Trigonal SrEu2Al6Ge6 from first principles

This crystal was built from EuAl2Ge2 (P-3m1) by replacing 33.3% of the Eu by La in an ordered pattern, then replacing La by Sr.

Structure relaxed by PBEsol in the program VASP. Also run on that structure: r2SCAN (VASP). Relaxed separately: the machine-learned potential PET-OMat-S.

Computing times, on virtual CPUs of a shared Intel Xeon server
Method | k-points | One run
PBEsol (VASP) | 5×5×5 | 7.7 min on 16 CPUs
r2SCAN (VASP) | 5×5×5 | 62 min on 8 CPUs
PET-OMat-S | n/a | under 1 s on 1 CPU
One run is the wall time to compute the 15-atom cell from scratch, at fixed geometry with those k-points, plus any analysis of its bands, orbitals and charges, which differs between methods.

PBEsol: Without U the 4f levels lie too near the Fermi level. r2SCAN: Without U the 4f levels lie too near the Fermi level. The density of states is a broadened average over interpolated bands, and can be 20% or more from the value at the Fermi level itself. The spins were started parallel, and another order may lie lower.

data_SrEu2Al6Ge6
_symmetry_space_group_name_H-M 'P-31m'
_symmetry_Int_Tables_number 162
_cell_length_a 7.299
_cell_length_b 7.299
_cell_length_c 7.089
_cell_angle_alpha 90
_cell_angle_beta 90
_cell_angle_gamma 120
loop_
_atom_site_label
_atom_site_fract_x
_atom_site_fract_y
_atom_site_fract_z
Al1 0 0.3328 0.6311
Ge1 0 0.3358 0.2628
Sr1 0 0 0
Eu1 0.3333 0.6667 0

Formation energy (eV/atom): PBEsol gives −0.448, PET-OMat-S gives −0.421
Spin moment per atom (μB): PBEsol gives 0.92, r2SCAN gives 0.92
Volume per atom (Å³): PBEsol gives 21.80, PET-OMat-S gives 22.79
Bulk modulus (GPa): PET-OMat-S gives 56
Density of states within 0.4 eV of E_F (states/eV per atom): PBEsol gives 1.09, r2SCAN gives 0.96

It has no band gap in PBEsol, and the states at the Fermi level are mainly Eu f.

At 0 K, PET-OMat-S finds no imaginary vibration at the zone centre.